Orthorhombic Ca2Al2Ga2SnGe from first principles

Ca2Al2Ga2SnGe was built from CaGa2Sn (P4/mmm) by replacing 50% of the Sn by Ge in an ordered pattern, then making a 1 + 1 superlattice of Ga and Al (001) planes ({100} on the underlying tetragonal axes).

Method
We optimised the atoms and lattice with plane-wave r2SCAN in VASP, keeping the symmetry. We then ran the hybrid HSE06 (VASP) on the result. For comparison we relaxed it with PBEsol (VASP).

Computing times, on virtual CPUs of a shared Intel Xeon server
Method | k-points | One run
r2SCAN (VASP) | 9×6×6 | not given
r2SCAN (GPAW) | 9×6×6 | 2.9 min on 8 CPUs
PBEsol (VASP) | 9×6×6 | not given
r2SCAN+D3(BJ) (VASP) | 9×6×6 | not given
HSE06 (VASP) | 8×6×6 | not given
HSEsol (VASP) | 8×6×6 | not given
One run is the wall time to compute the 8-atom cell from scratch, at fixed geometry with those k-points, plus any analysis of its bands, orbitals and charges, which differs between methods. HSE06 (VASP) takes its exact exchange from every second k-point along each axis. HSEsol (VASP) takes its exact exchange from every second k-point along each axis.

A machine-learned potential finds that this structure, once disturbed, distorts and gains at least 30 meV per atom. HSE06 tends to make a metal's bands too wide and its moments too large, so a GGA is often nearer to measurement. The density of states is a broadened average over interpolated bands, and can be 20% or more from the value at the Fermi level itself. The k-mesh alone can make changes of about 3% in the density of states, so its trend here is hardly resolved.

Structure
The crystal is orthorhombic (Cmmm). Its primitive cell in extended XYZ format, in Å:
8
Lattice="0 0 4.2097 6.3189 0.0809 0 -0.1101 6.3184 0" pbc="T T T"
Ca 6.147 6.336 0
Ca 3.166 3.263 0
Al 3.053 6.355 0
Al 6.26 3.244 0
Ga 4.712 1.64 2.105
Ga 1.497 4.759 2.105
Ge 4.657 4.8 2.105
Sn 1.552 1.6 2.105

Stability
At 0 K, the machine-learned potential PET-OMAD-S finds no imaginary vibration in a supercell of 64 atoms.

Properties
Property | r2SCAN | HSE06 | PBEsol
Formation energy (eV/atom) | −0.223 | n/a | −0.291
Volume per atom (Å³) | 21.01 | n/a | 20.46
Density of states within 0.4 eV of E_F (states/eV per atom) | 0.40 | 0.34 | 0.42

It has no band gap in r2SCAN. It has none in HSE06 or HSEsol either. VdW-DF2 in the program VASP disagrees on the volume per atom, giving 24.13 Å³.